Relaxed structures: ScCuO2

Superlattices of ScCuO2 and ScLiO2 were built with (0001) interfaces. Each has n planes of Cu and then n of Li, and n was varied. Each stands free: its atoms and lattice relaxed, so the two kinds of layer share one in-plane lattice. The two pure crystals are given unstrained, in the same structure.

Sc2LiCuO4 (R-3m), 1 + 1 superlattice, unstable to distortion according to a learned potential, relaxed in PBEsol (VASP):
{"group": "R-3m", "cell": {"a": 3.195, "c": 33.949}, "sites": [["Cu", "3b", 0, 0, 0.5], ["Li", "3a", 0, 0, 0], ["O", "6c", 0, 0, 0.0521], ["O", "6c", 0, 0, 0.4465], ["Sc", "6c", 0, 0, 0.2501]]}

Sc2LiCuO4 (R-3m), 1 + 1 superlattice, unstable to distortion according to a learned potential, relaxed in r2SCAN (VASP):
{"group": "R-3m", "cell": {"a": 3.213, "c": 34.088}, "sites": [["Cu", "3b", 0, 0, 0.5], ["Li", "3a", 0, 0, 0], ["O", "6c", 0, 0, 0.0519], ["O", "6c", 0, 0, 0.4463], ["Sc", "6c", 0, 0, 0.2503]]}

Sc2LiCuO4 (R-3m), 2 + 2 superlattice, unstable to distortion according to a learned potential, relaxed in HSE06 (VASP):
{"group": "R-3m", "cell": {"a": 3.213, "c": 68.084}, "sites": [["Cu", "6c", 0, 0, 0.1247], ["Li", "6c", 0, 0, 0.3747], ["O", "6c", 0, 0, 0.0977], ["O", "6c", 0, 0, 0.1517], ["O", "6c", 0, 0, 0.3488], ["O", "6c", 0, 0, 0.4006], ["Sc", "3a", 0, 0, 0], ["Sc", "3b", 0, 0, 0.5], ["Sc", "6c", 0, 0, 0.2506]]}

Sc2LiCuO4 (R-3m), 2 + 2 superlattice, unstable to distortion according to a learned potential, relaxed in PBEsol (VASP):
{"group": "R-3m", "cell": {"a": 3.195, "c": 67.898}, "sites": [["Cu", "6c", 0, 0, 0.1249], ["Li", "6c", 0, 0, 0.3749], ["O", "6c", 0, 0, 0.0981], ["O", "6c", 0, 0, 0.1517], ["O", "6c", 0, 0, 0.3488], ["O", "6c", 0, 0, 0.4009], ["Sc", "3a", 0, 0, 0], ["Sc", "3b", 0, 0, 0.5], ["Sc", "6c", 0, 0, 0.2502]]}

Sc2LiCuO4 (R-3m), 2 + 2 superlattice, unstable to distortion according to a learned potential, relaxed in r2SCAN (VASP):
{"group": "R-3m", "cell": {"a": 3.212, "c": 68.181}, "sites": [["Cu", "6c", 0, 0, 0.1248], ["Li", "6c", 0, 0, 0.3747], ["O", "6c", 0, 0, 0.098], ["O", "6c", 0, 0, 0.1516], ["O", "6c", 0, 0, 0.3488], ["O", "6c", 0, 0, 0.4007], ["Sc", "3a", 0, 0, 0], ["Sc", "3b", 0, 0, 0.5], ["Sc", "6c", 0, 0, 0.2504]]}

ScLiO2 (R-3m), unstable to distortion according to a learned potential, relaxed in HSE06 (VASP):
{"group": "R-3m", "cell": {"a": 3.199, "c": 16.918}, "sites": [["Li", "3a", 0, 0, 0], ["O", "6c", 0, 0, 0.1041], ["Sc", "3b", 0, 0, 0.5]]}
